Relaxed structures: CdS

Films of CdS with (11-20) faces were cut to different thicknesses. Each has the bulk's composition, and bare surfaces. The in-plane lattice was held at the bulk's, and all atoms relaxed.

CdS (P63mc), relaxed in LDA (SIESTA):
{"group": "P6_3mc", "cell": {"a": 4.097, "c": 6.664}, "sites": [["Cd", "2b", "1/3", "2/3", 0.9997], ["S", "2b", "1/3", "2/3", 0.3761]]}

The (11-20) surface of CdS (P63mc), 4.2 Å film, relaxed in PBE (GPAW):
8
Lattice="6.8175 0 0 0 7.2546 0 0 0 15.1001" pbc="T T F"
S 4.377 1.21 6.346
S 0.968 6.044 6.346
Cd 6.696 0.865 7.166
Cd 3.287 6.39 7.166
Cd 3.287 2.763 7.934
Cd 6.696 4.492 7.934
S 0.968 2.417 8.754
S 4.377 4.838 8.754

The (11-20) surface of CdS (P63mc), 4.2 Å film, relaxed in LDA (SIESTA):
8
Lattice="6.6642 0 0 0 7.096 0 0 0 15.1001" pbc="T T F"
S 4.279 1.179 6.319
S 0.947 5.917 6.319
Cd 6.545 0.849 7.203
Cd 3.213 6.247 7.203
Cd 3.213 2.699 7.897
Cd 6.545 4.397 7.897
S 0.947 2.369 8.781
S 4.279 4.727 8.781

The (11-20) surface of CdS (P63mc), 6.3 Å film, relaxed in PBE (GPAW):
12
Lattice="6.8175 0 0 0 7.2546 0 0 0 17.2002" pbc="T T F"
S 4.297 1.363 6.386
S 0.889 5.891 6.386
Cd 6.652 0.818 6.871
Cd 3.243 6.436 6.871
S 0.939 2.351 8.6
Cd 3.562 2.436 8.6
Cd 0.153 4.819 8.6
S 4.348 4.904 8.6
Cd 6.652 0.818 10.329
Cd 3.243 6.436 10.329
S 4.297 1.363 10.814
S 0.889 5.891 10.814

The (11-20) surface of CdS (P63mc), 6.3 Å film, relaxed in LDA (SIESTA):
12
Lattice="6.6642 0 0 0 7.096 0 0 0 17.2002" pbc="T T F"
S 4.19 1.365 6.401
S 0.858 5.731 6.401
Cd 6.494 0.782 6.93
Cd 3.162 6.314 6.93
S 0.934 2.302 8.6
Cd 3.505 2.364 8.6
Cd 0.173 4.732 8.6
S 4.266 4.794 8.6
Cd 6.494 0.782 10.27
Cd 3.162 6.314 10.27
S 4.19 1.365 10.799
S 0.858 5.731 10.799

The (11-20) surface of CdS (P63mc), 8.4 Å film, relaxed in PBE (GPAW):
16
Lattice="6.8175 0 0 0 7.2546 0 0 0 19.3002" pbc="T T F"
S 4.288 1.31 6.357
S 0.88 5.945 6.357
Cd 6.625 0.828 6.988
Cd 3.216 6.426 6.988
Cd 3.501 2.445 8.469
Cd 0.092 4.81 8.469
S 0.913 2.379 8.653
S 4.322 4.876 8.653
S 4.322 1.249 10.648
S 0.913 6.006 10.648
Cd 0.092 1.182 10.832
Cd 3.501 6.072 10.832
Cd 3.216 2.799 12.312
Cd 6.625 4.456 12.312
S 0.88 2.317 12.944
S 4.288 4.937 12.944

The (11-20) surface of CdS (P63mc), 8.4 Å film, relaxed in LDA (SIESTA):
16
Lattice="6.6642 0 0 0 7.096 0 0 0 19.3002" pbc="T T F"
S 4.183 1.301 6.391
S 0.85 5.795 6.391
Cd 6.456 0.784 7.096
Cd 3.124 6.312 7.096
Cd 3.437 2.387 8.484
Cd 0.105 4.709 8.484
S 0.907 2.329 8.696
S 4.239 4.767 8.696
S 4.239 1.219 10.604
S 0.907 5.877 10.604
Cd 0.105 1.161 10.816
Cd 3.437 5.935 10.816
Cd 3.124 2.764 12.204
Cd 6.456 4.332 12.204
S 0.85 2.247 12.909
S 4.183 4.849 12.909

The (11-20) surface of CdS (P63mc), 10.5 Å film, relaxed in PBE (GPAW):
20
Lattice="6.8175 0 0 0 7.2546 0 0 0 21.4003" pbc="T T F"
S 4.26 1.33 6.38
S 0.851 5.925 6.38
Cd 6.601 0.82 6.951
Cd 3.192 6.434 6.951
Cd 3.499 2.427 8.537
Cd 0.09 4.828 8.537
S 0.907 2.39 8.593
S 4.316 4.864 8.593
Cd 0.071 1.199 10.7
S 4.306 1.244 10.7
S 0.897 6.011 10.7
Cd 3.48 6.056 10.7
S 0.907 2.39 12.807
S 4.316 4.864 12.807
Cd 3.499 2.427 12.863
Cd 0.09 4.828 12.863
Cd 6.601 0.82 14.45
Cd 3.192 6.434 14.45
S 4.26 1.33 15.021
S 0.851 5.925 15.021

The (11-20) surface of CdS (P63mc), 10.5 Å film, relaxed in LDA (SIESTA):
20
Lattice="6.6642 0 0 0 7.096 0 0 0 21.4003" pbc="T T F"
S 4.146 1.33 6.444
S 0.814 5.766 6.444
Cd 6.427 0.774 7.071
Cd 3.095 6.322 7.071
S 0.9 2.341 8.64
Cd 3.433 2.368 8.588
Cd 0.101 4.728 8.588
S 4.232 4.755 8.64
Cd 0.088 1.177 10.7
S 4.225 1.213 10.7
S 0.893 5.883 10.7
Cd 3.421 5.919 10.7
S 0.9 2.341 12.76
Cd 3.433 2.368 12.813
Cd 0.101 4.728 12.813
S 4.232 4.755 12.76
Cd 6.427 0.774 14.329
Cd 3.095 6.322 14.329
S 4.146 1.33 14.956
S 0.814 5.766 14.956
